Crystal record: Y3AlIn2O9 (Cc)

This crystal was derived from YInO3 (P63cm) by replacing 33.3% of the In by Al in an ordered pattern.

Our DFT code relaxed the cell in r2SCAN, with our DFT code's soft PAW datasets, plane waves to 500 eV, Gaussian smearing of 0.02 eV. That geometry also served for the hybrid HSE06 (our DFT code). A copy was also relaxed with PBEsol (our DFT code).

Computing times, on virtual CPUs of a shared Intel Xeon server
Method | k-points | One run
r2SCAN (our DFT code) | 4×4×2 | 3.3 min on 2 CPUs
PBEsol (our DFT code) | 4×4×2 | 2.6 min on 2 CPUs
HSE06 (our DFT code) | 2×2×1 | 2.9 min on 1 CPU
DD-r2SCANH (VASP) | 2×2×1 | not given
One run is the wall time to compute the 30-atom cell from scratch, at fixed geometry with those k-points, plus any analysis of its bands, orbitals and charges, which differs between methods. One run of DD-r2SCANH (VASP) leaves out the run for its permittivity.

The crystal is monoclinic, Cc (No. 9), with a = 10.646 Å, b = 6.150 Å, c = 12.058 Å, β = 91.0°. Its sites are O 4a (0.0162, 0.016, 0.2099), 4a (0.3170, 0.014, 0.2565), 4a (0.1662, 0.466, 0.2565), 4a (0.1505, 0.146, 0.3957), 4a (0.5000, 0.186, 0.4053), 4a (0.3445, 0.651, 0.4052), 4a (0.1829, 0.184, 0.0786), 4a (0.0014, 0.647, 0.0656), 4a (0.3220, 0.684, 0.0654); Y 4a (0.0054, 0.007, 0.0082), 4a (0.3287, 0.005, 0.9696), 4a (0.1667, 0.492, 0.4688); Al 4a (0.1668, 0.166, 0.2360); In 4a (0.4988, 0.165, 0.2348), 4a (0.3329, 0.664, 0.2349).

Method | Band gap (eV) | Formation energy (eV/atom) | Volume per atom (Å³) | Mean static permittivity
r2SCAN | 3.11 | −3.101 | 13.16 | 12.4
HSE06 | 4.09 | n/a | n/a | n/a
PBEsol | 2.56 | −2.882 | 13.04 | 12.9

In r2SCAN the valence edge is mainly O p. The hybrid DD-r2SCANH in the program VASP disagrees on the band gap, giving 5.20 eV.

At 0 K, r2SCAN finds no imaginary vibration at the zone centre. Its r2SCAN energy of mixing from YInO3 and YAlO3 in the P63cm structure is −8 meV/atom.